Ti2VS4Te2 (C2/m)

Ti2VS4Te2 was modelled from Hf2VS4Te2 (C2/m; itself made from HfS2 by substitution) by replacing Hf by Ti.

Structure relaxed by r2SCAN+D3(BJ) in the program VASP. Relaxed separately: rev-vdW-DF2 (VASP).

Computing times, on virtual CPUs of a shared Intel Xeon server
Method | k-points | One run
r2SCAN+D3(BJ) (VASP) | 8×5×8 | not given
rev-vdW-DF2 (VASP) | 8×5×8 | not given
HSE06+D3(BJ) (VASP) | 5×3×5 | not given
PBEsol+DMFT (w2dynamics) | 10×6×10 | 13 min on 16 CPUs
One run is the wall time to compute the 9-atom cell from scratch, at fixed geometry with those k-points, plus any analysis of its bands, orbitals and charges, which differs between methods. DMFT's k-points and times are for primitive cells, which can have fewer atoms, and one run covers its bands and all the iterations of its loop.

r2SCAN+D3(BJ) tends to overstate a metal's moments. The formation energy's elemental references include the S8 molecule. The density of states is a broadened average over interpolated bands, and can be 20% or more from the value at the Fermi level itself. The spins were started parallel, and another order may lie lower.

Formation energy (eV/atom): r2SCAN+D3(BJ) gives −1.181, rev-vdW-DF2 gives −1.068
Spin moment per atom (μB): r2SCAN+D3(BJ) gives 0.23, rev-vdW-DF2 gives 0.22
Volume per atom (Å³): r2SCAN+D3(BJ) gives 21.54, rev-vdW-DF2 gives 21.16
Density of states within 0.4 eV of E_F (states/eV per atom): r2SCAN+D3(BJ) gives 0.38, rev-vdW-DF2 gives 0.59

It has no band gap in r2SCAN+D3(BJ), and the states at the Fermi level are mainly V d, Ti d and Te p. Dynamical mean-field theory (PBEsol+DMFT in w2dynamics; U = 3.7 eV and J = 0.57 eV on Ti d; U = 4.9 eV and J = 0.64 eV on V d; a static U of 3 eV on S p and 2 eV on Te p) describes the paramagnet at 600 K. Such results depend on U and J, and some true Mott insulators stay metals. The paramagnet is a bad metal, in which d electrons of V scatter too strongly to form quasiparticles, so it has no mass enhancement. It has unscreened d moments of up to 2.0 μB.

The crystal is monoclinic (C2/m). Its primitive cell in extended XYZ format, in Å:
9
Lattice="0 3.481 0 0.1785 0 5.8615 9.5123 -1.7405 0.3024" pbc="T T T"
S 1.158 1.741 4.458
S 8.533 0 1.706
S 1.911 0 1.52
S 7.78 1.741 4.644
V 0 0 0
Te 4.545 0 4.575
Te 5.146 1.741 1.589
Ti 2.655 1.741 0.146
Ti 7.035 0 6.018